Relaxed structures: Sn3Ge9Si4

The amount of B in Sn3Ge9Si4 was varied, by putting it in place of one Si atom (next to 1 Ge and 3 Sn) in cells of 48 and 16 atoms. In each cell the atoms and the lattice relaxed.

B substituting for Si (next to 1 Ge and 3 Sn) in Sn3Ge9Si4 (P3m1), 8.33% B, relaxed in PBEsol (GPAW):
{"group": "P31m", "cell": {"a": 7.003, "c": 26.785}, "sites": [["B", "1a", 0, 0, 0.4593], ["Ge", "1a", 0, 0, 0.2963], ["Ge", "1a", 0, 0, 0.537], ["Ge", "1a", 0, 0, 0.9502], ["Ge", "2b", "1/3", "2/3", 0.2995], ["Ge", "2b", "1/3", "2/3", 0.5459], ["Ge", "2b", "1/3", "2/3", 0.95], ["Ge", "3c", 0, 0.3268, 0.5744], ["Ge", "3c", 0, 0.3343, 0.0883], ["Ge", "3c", 0, 0.3346, 0.1805], ["Ge", "3c", 0, 0.6658, 0.8282], ["Ge", "3c", 0, 0.6665, 0.9201], ["Ge", "3c", 0, 0.6709, 0.3294], ["Si", "1a", 0, 0, 0.2074], ["Si", "1a", 0, 0, 0.6923], ["Si", "2b", "1/3", "2/3", 0.2096], ["Si", "2b", "1/3", "2/3", 0.457], ["Si", "2b", "1/3", "2/3", 0.6908], ["Si", "3c", 0, 0.331, 0.6651], ["Sn", "1a", 0, 0, 0.0485], ["Sn", "1a", 0, 0, 0.7888], ["Sn", "2b", "1/3", "2/3", 0.048], ["Sn", "2b", "1/3", "2/3", 0.7877], ["Sn", "3c", 0, 0.6996, 0.4285]]}

B substituting for Si (next to 1 Ge and 3 Sn) in Sn3Ge9Si4 (P3m1), 25% B, relaxed in PBEsol (GPAW):
16
Lattice="3.99 0 0 -1.995 3.4555 0 0 0 26.6389" pbc="T T T"
Sn 0 0 1.303
Ge 0 2.304 2.416
Ge 0 2.304 4.882
Si 0 0 5.656
Ge 0 0 8.057
Ge 1.995 1.152 8.914
Sn 1.995 1.152 11.591
B 0 0 12.188
Ge 0 0 14.237
Ge 0 2.304 15.186
Si 0 2.304 17.61
Si 0 0 18.331
Sn 0 0 20.918
Ge 1.995 1.152 22.027
Ge 1.995 1.152 24.477
Ge 0 0 25.32
